Relaxed structures: InGaAl2O6

One point defect at a time was put into InGaAl2O6: In-on-Al antisite (site 2 of 2); H interstitial. The perfect cell has 40 atoms. Its lattice was held, and the atoms relaxed.

A neutral In-on-Al antisite (site 2 of 2) in InGaAl2O6 (R3), 40-atom cell, relaxed in PBE (Quantum ESPRESSO):
{"group": "R3", "cell": {"a": 10.15, "c": 13.553}, "sites": [["Al", "3a", 0, 0, 0.1454], ["Al", "9b", 0.0006, 0.5009, 0.356], ["Al", "9b", 0.1694, 0.83, 0.4836], ["Ga", "3a", 0, 0, 0.8511], ["Ga", "9b", 0.0001, 0.502, 0.8524], ["In", "3a", 0, 0, 0.3639], ["In", "3a", 0, 0, 0.639], ["In", "9b", 0.0054, 0.5016, 0.6371], ["O", "9b", 0.0012, 0.3339, 0.084], ["O", "9b", 0.0063, 0.8419, 0.7551], ["O", "9b", 0.0115, 0.1519, 0.2416], ["O", "9b", 0.0154, 0.648, 0.2528], ["O", "9b", 0.019, 0.1996, 0.5797], ["O", "9b", 0.1489, 0.6732, 0.0906], ["O", "9b", 0.165, 0.6672, 0.7519], ["O", "9b", 0.185, 0.0366, 0.9154]]}

A neutral H interstitial in InGaAl2O6 (R3), 40-atom cell, relaxed in PBE (Quantum ESPRESSO):
41
Lattice="0 -5.8602 -4.5177 -5.0751 2.9301 -4.5177 5.0751 2.9301 -4.5177" pbc="T T T"
Al -0.012 0.001 -11.524
O 0.546 -1.296 -10.161
O -1.424 0.18 -10.162
O 0.838 1.146 -10.167
In -2.476 -1.485 -9.473
In 2.51 -1.499 -9.451
In -0.022 2.921 -9.454
Al -0.007 0.014 -8.728
O -3.365 -2.93 -7.871
O 4.207 -1.463 -7.867
O -0.886 -1.433 -7.855
O 1.729 -2.914 -7.825
O -3.4 -0.045 -7.841
O 1.634 -0.032 -7.803
O -0.822 1.471 -7.83
O 1.643 2.954 -7.835
O -0.88 4.356 -7.83
Al -0.016 -2.9 -7.028
Al -2.553 1.448 -7.004
Al 2.442 1.466 -6.921
Ga -2.577 -1.476 -6.588
Ga 2.512 -1.467 -6.519
Ga -0.031 2.956 -6.549
O -1.454 -2.798 -5.682
O -3.992 1.604 -5.694
O 3.419 2.601 -5.698
O 0.616 -4.196 -5.642
O 0.804 -1.778 -5.623
O -1.981 0.12 -5.619
O 3.068 0.163 -5.623
O 1.127 1.71 -5.6
O -1.704 2.569 -5.643
In 0.035 0.067 -4.995
H -1.549 -1.671 -4.335
Al 0.071 -3.049 -4.246
Al -2.546 1.443 -4.197
Al 2.533 1.461 -4.164
O -1.023 -1.608 -3.492
O 1.624 0.024 -3.311
O -0.847 1.409 -3.322
Ga 0.039 0.092 -1.963
